Crystal record: CaMgCo2Si2 (P-3m1)

This crystal was built from CaMgPd2Si2 (P-3m1) by replacing Pd by Co.

The geometry is from r2SCAN (VASP, 450 eV cutoff) under symmetry constraints. Single-point runs followed with PBEsol+SOC (VASP). Values from PBEsol (VASP) and the machine-learned potential PET-OMat-S follow a separate relaxation.

Computing times, on virtual CPUs of a shared Intel Xeon server
Method | k-points | One run
r2SCAN (VASP) | 10×10×5 | 5.3 min on 2 CPUs
PBEsol (VASP) | 10×10×5 | 2.6 min on 1 CPU
PBEsol+SOC (VASP) | 10×10×5 | 72 s on 6 CPUs
mBEEF (VASP) | 10×10×5 | 7.4 min on 2 CPUs
RPA@PBEsol (VASP) | n/a | 93 min on 16 CPUs
PET-OMat-S | n/a | under 1 s on 1 CPU
One run is the wall time to compute the 6-atom cell from scratch, at fixed geometry with those k-points, plus any analysis of its bands, orbitals and charges, which differs between methods. The RPA's time for a cell covers about twenty starts of its program, on the primitive cell and several k-meshes, which count as one run.

r2SCAN tends to overstate a metal's moments. The density of states is a broadened average over interpolated bands, and can be 20% or more from the value at the Fermi level itself. The spins were started parallel, and another order may lie lower.

data_CaMgCo2Si2
_symmetry_space_group_name_H-M 'P-3m1'
_symmetry_Int_Tables_number 164
_cell_length_a 4.035
_cell_length_b 4.035
_cell_length_c 6.843
_cell_angle_alpha 90
_cell_angle_beta 90
_cell_angle_gamma 120
loop_
_atom_site_label
_atom_site_fract_x
_atom_site_fract_y
_atom_site_fract_z
Mg1 0 0 0.5
Si1 0.6667 0.3333 0.2976
Ca1 0 0 0
Co1 0.3333 0.6667 0.3634

At 0 K, PET-OMat-S finds no imaginary vibration in a supercell of 48 atoms. The RPA's numerical error is about 5 meV per atom in a crystal with a clear gap and 15 in one without, or at times three times that, so it doesn't resolve smaller differences. Its formation energies count from magnetic elements whose own energies can be 0.1 to 0.2 eV per atom off. In RPA@PBEsol (VASP), at the r2SCAN geometry and so with some strain energy, this crystal's formation energy from the elements is −0.329 eV/atom.

Formation energy (eV/atom): r2SCAN gives −0.381, PBEsol gives −0.455, PET-OMat-S gives −0.414
Spin moment per atom (μB): r2SCAN gives 0.18, PBEsol gives 0.09, PBEsol+SOC gives 0.10
Volume per atom (Å³): r2SCAN gives 16.08, PBEsol gives 15.76, PET-OMat-S gives 16.25
Bulk modulus (GPa): PET-OMat-S gives 84
Density of states at E_F (states/eV per atom): r2SCAN gives 0.33, PBEsol gives 0.63, PBEsol+SOC gives 0.62

It has no band gap in r2SCAN, and the states at the Fermi level are mainly Co d.